Relaxed structures: RuCo2Ni3Al6

One point defect at a time was put into RuCo2Ni3Al6: Ru-on-Co antisite (next to 8 Al, 3 Co and 3 Ni); Ni vacancy (next to 8 Al, 5 Ni and 1 Ru); Ni vacancy (next to 8 Al, 2 Co, 3 Ni and 1 Ru). The perfect cell has 24 atoms. Its lattice was held, and the atoms relaxed.

RuCo2Ni3Al6 (Pmm2), spin-polarized, relaxed in PBEsol:
{"group": "Pmm2", "cell": {"a": 2.929, "b": 5.785, "c": 8.397}, "sites": [["Al", "2h", 0.5, 0.2528, 0.1676], ["Al", "2h", 0.5, 0.2543, 0.834], ["Al", "2h", 0.5, 0.2585, 0.4985], ["Co", "1b", 0, 0.5, 0.3298], ["Co", "1b", 0, 0.5, 0.6684], ["Ni", "1a", 0, 0, 0.0063], ["Ni", "1a", 0, 0, 0.3281], ["Ni", "1b", 0, 0.5, 0.0016], ["Ru", "1a", 0, 0, 0.6655]]}

A neutral Ru-on-Co antisite (next to 8 Al, 3 Co and 3 Ni) in RuCo2Ni3Al6 (Pmm2), 24-atom cell, spin-polarized, relaxed in PBEsol:
{"group": "Fmm2", "cell": {"a": 5.858, "b": 11.571, "c": 16.793}, "sites": [["Al", "16e", 0.2452, 0.1253, 0.3323], ["Al", "16e", 0.2458, 0.1218, 0.5007], ["Al", "16e", 0.2498, 0.1226, 0.167], ["Co", "4a", 0, 0, 0.0856], ["Co", "4a", 0, 0, 0.4147], ["Co", "4a", 0, 0, 0.5853], ["Ni", "4a", 0, 0, 0.2498], ["Ni", "4a", 0, 0, 0.7493], ["Ni", "8c", 0, 0.2488, 0.9143], ["Ni", "8c", 0, 0.2488, 0.7523], ["Ru", "4a", 0, 0, 0.9148], ["Ru", "8c", 0, 0.2498, 0.0835]]}

A neutral Ni vacancy (next to 8 Al, 5 Ni and 1 Ru) in RuCo2Ni3Al6 (Pmm2), 24-atom cell, spin-polarized, relaxed in PBEsol:
{"group": "Fmm2", "cell": {"a": 5.858, "b": 11.571, "c": 16.793}, "sites": [["Al", "16e", 0.24, 0.1232, 0.0823], ["Al", "16e", 0.2417, 0.1244, 0.9182], ["Al", "16e", 0.2479, 0.1301, 0.2494], ["Co", "8c", 0, 0.2489, 0.6636], ["Co", "8c", 0, 0.25, 0.8354], ["Ni", "4a", 0, 0, 0.1681], ["Ni", "4a", 0, 0, 0.5036], ["Ni", "4a", 0, 0, 0.6618], ["Ni", "8c", 0, 0.2414, 0.501], ["Ru", "4a", 0, 0, 0.3347], ["Ru", "4a", 0, 0, 0.8293]]}

A neutral Ni vacancy (next to 8 Al, 2 Co, 3 Ni and 1 Ru) in RuCo2Ni3Al6 (Pmm2), 24-atom cell, spin-polarized, relaxed in PBEsol:
{"group": "Fmm2", "cell": {"a": 5.858, "b": 11.571, "c": 16.793}, "sites": [["Al", "16e", 0.238, 0.1234, 0.0855], ["Al", "16e", 0.2409, 0.127, 0.248], ["Al", "16e", 0.2477, 0.1279, 0.9168], ["Co", "8c", 0, 0.2404, 0.6645], ["Co", "8c", 0, 0.2499, 0.8332], ["Ni", "4a", 0, 0, 0.5057], ["Ni", "4a", 0, 0, 0.6637], ["Ni", "4a", 0, 0, 0.9992], ["Ni", "8c", 0, 0.2473, 0.5021], ["Ru", "4a", 0, 0, 0.3359], ["Ru", "4a", 0, 0, 0.8306]]}
